Relaxed structures: SnSi5Ge6

One point defect at a time was put into SnSi5Ge6: Si vacancy (site 4 of 5); Ge vacancy (site 4 of 6); Sn-on-Ge antisite (site 5 of 6). The perfect cell has 36 atoms. Its lattice was held, and the atoms relaxed.

A neutral Si vacancy (site 4 of 5) in SnSi5Ge6 (Cm), 36-atom cell, relaxed in PBEsol (GPAW):
35
Lattice="-6.6131 -5.9899 0.0005 -6.6131 5.9899 0.0005 4.8102 0 -10.213" pbc="T T T"
Ge 2.356 0 -9.994
Ge -4.133 -1.974 -9.822
Ge -4.133 1.974 -9.822
Si 1.867 -1.971 -8.618
Si 1.867 1.971 -8.618
Si -4.761 0 -8.545
Ge -0.509 -1.996 -8.318
Ge -7.147 0 -8.27
Ge -0.509 1.996 -8.318
Sn -1.231 -3.975 -6.797
Sn -1.213 0 -6.796
Sn -1.231 3.975 -6.797
Ge -3.803 -3.989 -6.352
Ge -3.803 3.989 -6.352
Ge -3.803 0 -6.311
Si 2.362 0 -5.052
Si -4.253 -1.995 -4.986
Si -4.253 1.995 -4.986
Ge -6.614 -2.012 -4.504
Ge 0.016 0 -4.5
Ge -6.614 2.012 -4.504
Si -0.664 -1.972 -3.293
Si -7.197 0 -3.31
Si -0.664 1.972 -3.293
Ge -9.6 0 -2.965
Ge -3.079 -1.882 -2.834
Ge -3.079 1.882 -2.834
Si -3.598 -3.983 -1.693
Si -3.598 3.983 -1.693
Ge -5.691 0 -1.408
Ge -5.991 -4.007 -1.266
Ge -5.991 4.007 -1.266
Si -6.542 -1.938 -0.143
Si -0.042 0 -0.053
Si -6.542 1.938 -0.143

A neutral Ge vacancy (site 4 of 6) in SnSi5Ge6 (Cm), 36-atom cell, spin-polarized, relaxed in PBEsol (GPAW):
35
Lattice="-6.6131 -5.9899 0.0005 -6.6131 5.9899 0.0005 4.8102 0 -10.213" pbc="T T T"
Ge -4.179 -1.976 -9.929
Ge 2.402 0 -9.882
Ge -4.179 1.976 -9.929
Si 1.82 -2.023 -8.647
Si -4.809 0 -8.629
Si 1.82 2.023 -8.647
Ge -0.568 -2.005 -8.389
Ge -0.568 2.005 -8.389
Ge -7.185 0 -8.262
Sn -1.262 0 -6.867
Sn -7.82 -2.013 -6.679
Sn -7.82 2.013 -6.679
Ge -3.84 -3.966 -6.406
Ge -3.849 0 -6.391
Ge -3.84 3.966 -6.406
Si -4.385 -1.976 -5.067
Si 2.342 0 -5.123
Si -4.385 1.976 -5.067
Ge -0.003 0 -4.587
Ge -6.698 -1.706 -4.247
Ge -6.698 1.706 -4.247
Si -0.637 -2.032 -3.414
Si -0.637 2.032 -3.414
Ge -9.439 0 -3.145
Ge -3.032 -1.988 -3.026
Ge -3.032 1.988 -3.026
Si -10.206 -1.947 -1.831
Si -3.681 0 -1.774
Si -10.206 1.947 -1.831
Si -6.053 0 -1.615
Ge -6.004 -4.016 -1.359
Ge -6.004 4.016 -1.359
Si -6.614 -1.93 -0.259
Si -6.614 1.93 -0.259
Si -0.015 0 -0.097

A neutral Sn-on-Ge antisite (site 5 of 6) in SnSi5Ge6 (Cm), 36-atom cell, relaxed in PBEsol (GPAW):
36
Lattice="-6.6131 -5.9899 0.0005 -6.6131 5.9899 0.0005 4.8102 0 -10.213" pbc="T T T"
Ge -4.157 -2.019 -9.808
Ge 2.456 0.022 -9.809
Sn -4.155 1.997 -9.8
Si -4.747 -3.993 -8.551
Si 1.796 -1.896 -8.5
Si -4.817 -0.101 -8.5
Ge -0.566 -1.976 -8.254
Ge -7.179 -0.02 -8.254
Ge -0.492 1.997 -8.252
Sn -1.243 0.014 -6.8
Sn -7.813 1.997 -6.803
Sn -1.243 3.979 -6.8
Ge -3.765 -3.993 -6.344
Ge -3.805 -0.008 -6.323
Ge -3.805 4.001 -6.323
Si -4.246 -1.999 -5.046
Si 2.368 0.003 -5.047
Si -4.265 1.997 -5.045
Ge -6.587 -2 -4.527
Ge 0.026 0.004 -4.528
Ge -6.587 1.997 -4.52
Si -7.239 -3.993 -3.347
Si -7.209 0.001 -3.341
Si -7.209 3.992 -3.341
Ge -2.987 -1.994 -2.983
Ge -9.6 -0.003 -2.982
Ge -3.007 1.997 -2.966
Si -3.654 -3.993 -1.797
Si -10.19 -1.985 -1.709
Si -3.577 -0.011 -1.709
Ge -6.021 -3.993 -1.299
Ge -5.958 -0.016 -1.301
Ge -5.958 4.009 -1.301
Si -6.596 -1.993 -0.075
Si 0.017 -0.004 -0.076
Si -6.466 1.997 -0.097
